Relaxed structures: Sb2STe2

Hydrostatic pressure was applied to Sb2STe2. The atoms and the lattice relaxed at each pressure.

Sb2STe2 (Cm), unstable to distortion according to a learned potential, relaxed in rev-vdW-DF2 (VASP):
{"group": "Cm", "cell": {"a": 14.854, "b": 4.125, "c": 9.874, "beta": 93.66}, "sites": [["S", "2a", 0.0535, 0.5, 0.3225], ["S", "2a", 0.3532, 0, 0.0294], ["Sb", "2a", 0.0212, 0, 0.7871], ["Sb", "2a", 0.2301, 0, 0.1926], ["Sb", "2a", 0.2819, 0.5, 0.8316], ["Sb", "2a", 0.4762, 0.5, 0.1997], ["Te", "2a", 0.1319, 0.5, 0.9989], ["Te", "2a", 0.1892, 0, 0.6493], ["Te", "2a", 0.3269, 0.5, 0.3723], ["Te", "2a", 0.436, 0, 0.6166]]}

Sb2STe2 (Cm), at 1.5 GPa, relaxed in r2SCAN+D3(BJ) (VASP):
{"group": "Cm", "cell": {"a": 14.642, "b": 4.069, "c": 9.721, "beta": 93.87}, "sites": [["S", "2a", 0.0561, 0.5, 0.3283], ["S", "2a", 0.3538, 0, 0.0269], ["Sb", "2a", 0.0194, 0, 0.789], ["Sb", "2a", 0.232, 0, 0.19], ["Sb", "2a", 0.2798, 0.5, 0.8276], ["Sb", "2a", 0.4805, 0.5, 0.2048], ["Te", "2a", 0.1319, 0.5, 0.9972], ["Te", "2a", 0.1846, 0, 0.6463], ["Te", "2a", 0.3281, 0.5, 0.3704], ["Te", "2a", 0.4339, 0, 0.6195]]}

Sb2STe2 (Cm), at 1.5 GPa, relaxed in rev-vdW-DF2 (VASP):
{"group": "Cm", "cell": {"a": 14.709, "b": 4.096, "c": 9.523, "beta": 93.33}, "sites": [["S", "2a", 0.0546, 0.5, 0.3305], ["S", "2a", 0.3544, 0, 0.0269], ["Sb", "2a", 0.0215, 0, 0.7919], ["Sb", "2a", 0.2296, 0, 0.1972], ["Sb", "2a", 0.2828, 0.5, 0.8215], ["Sb", "2a", 0.4777, 0.5, 0.1996], ["Te", "2a", 0.1322, 0.5, 0.9989], ["Te", "2a", 0.1858, 0, 0.637], ["Te", "2a", 0.327, 0.5, 0.3797], ["Te", "2a", 0.4344, 0, 0.6169]]}

Sb2STe2 (Cm), at 3 GPa, relaxed in r2SCAN+D3(BJ) (VASP):
{"group": "Cm", "cell": {"a": 14.509, "b": 4.046, "c": 9.46, "beta": 93.64}, "sites": [["S", "2a", 0.0568, 0.5, 0.3331], ["S", "2a", 0.3547, 0, 0.0255], ["Sb", "2a", 0.0198, 0, 0.7922], ["Sb", "2a", 0.2313, 0, 0.1936], ["Sb", "2a", 0.2808, 0.5, 0.8209], ["Sb", "2a", 0.4811, 0.5, 0.2041], ["Te", "2a", 0.132, 0.5, 0.9972], ["Te", "2a", 0.1828, 0, 0.6378], ["Te", "2a", 0.328, 0.5, 0.3762], ["Te", "2a", 0.4327, 0, 0.6192]]}

Sb2STe2 (Cm), at 3 GPa, relaxed in rev-vdW-DF2 (VASP):
{"group": "Cm", "cell": {"a": 14.597, "b": 4.069, "c": 9.295, "beta": 93.07}, "sites": [["S", "2a", 0.0554, 0.5, 0.335], ["S", "2a", 0.3554, 0, 0.0252], ["Sb", "2a", 0.0217, 0, 0.7963], ["Sb", "2a", 0.2292, 0, 0.2006], ["Sb", "2a", 0.2832, 0.5, 0.8143], ["Sb", "2a", 0.4784, 0.5, 0.1983], ["Te", "2a", 0.1328, 0.5, 0.9993], ["Te", "2a", 0.1829, 0, 0.6287], ["Te", "2a", 0.3272, 0.5, 0.3844], ["Te", "2a", 0.434, 0, 0.6179]]}

Sb2STe2 (Cm), at 4.5 GPa, relaxed in r2SCAN+D3(BJ) (VASP):
{"group": "Cm", "cell": {"a": 14.411, "b": 4.024, "c": 9.265, "beta": 93.39}, "sites": [["S", "2a", 0.057, 0.5, 0.3359], ["S", "2a", 0.3553, 0, 0.0247], ["Sb", "2a", 0.0202, 0, 0.7957], ["Sb", "2a", 0.2306, 0, 0.197], ["Sb", "2a", 0.2815, 0.5, 0.8152], ["Sb", "2a", 0.4812, 0.5, 0.2024], ["Te", "2a", 0.1325, 0.5, 0.9977], ["Te", "2a", 0.181, 0, 0.6313], ["Te", "2a", 0.3281, 0.5, 0.3806], ["Te", "2a", 0.4326, 0, 0.6196]]}

Sb2STe2 (Cm), at 4.5 GPa, relaxed in rev-vdW-DF2 (VASP):
{"group": "Cm", "cell": {"a": 14.482, "b": 4.044, "c": 9.14, "beta": 92.9}, "sites": [["S", "2a", 0.0562, 0.5, 0.3382], ["S", "2a", 0.3563, 0, 0.0241], ["Sb", "2a", 0.0214, 0, 0.7997], ["Sb", "2a", 0.2287, 0, 0.203], ["Sb", "2a", 0.2834, 0.5, 0.8092], ["Sb", "2a", 0.479, 0.5, 0.1972], ["Te", "2a", 0.133, 0.5, 0.9996], ["Te", "2a", 0.1807, 0, 0.6233], ["Te", "2a", 0.3273, 0.5, 0.3876], ["Te", "2a", 0.4339, 0, 0.6182]]}

Sb2STe2 (Cm), at 6 GPa, relaxed in r2SCAN+D3(BJ) (VASP):
{"group": "Cm", "cell": {"a": 14.311, "b": 4.005, "c": 9.12, "beta": 93.25}, "sites": [["S", "2a", 0.0573, 0.5, 0.338], ["S", "2a", 0.356, 0, 0.0242], ["Sb", "2a", 0.0203, 0, 0.7985], ["Sb", "2a", 0.2301, 0, 0.1994], ["Sb", "2a", 0.282, 0.5, 0.811], ["Sb", "2a", 0.4813, 0.5, 0.201], ["Te", "2a", 0.1328, 0.5, 0.998], ["Te", "2a", 0.1796, 0, 0.6266], ["Te", "2a", 0.3281, 0.5, 0.3836], ["Te", "2a", 0.4326, 0, 0.6198]]}

Sb2STe2 (Cm), at 6 GPa, relaxed in rev-vdW-DF2 (VASP):
{"group": "Cm", "cell": {"a": 14.374, "b": 4.021, "c": 9.024, "beta": 92.78}, "sites": [["S", "2a", 0.0571, 0.5, 0.3403], ["S", "2a", 0.3571, 0, 0.0234], ["Sb", "2a", 0.0211, 0, 0.8026], ["Sb", "2a", 0.2282, 0, 0.2051], ["Sb", "2a", 0.2836, 0.5, 0.8053], ["Sb", "2a", 0.4792, 0.5, 0.196], ["Te", "2a", 0.1333, 0.5, 0.9998], ["Te", "2a", 0.179, 0, 0.6193], ["Te", "2a", 0.3274, 0.5, 0.39], ["Te", "2a", 0.434, 0, 0.6183]]}
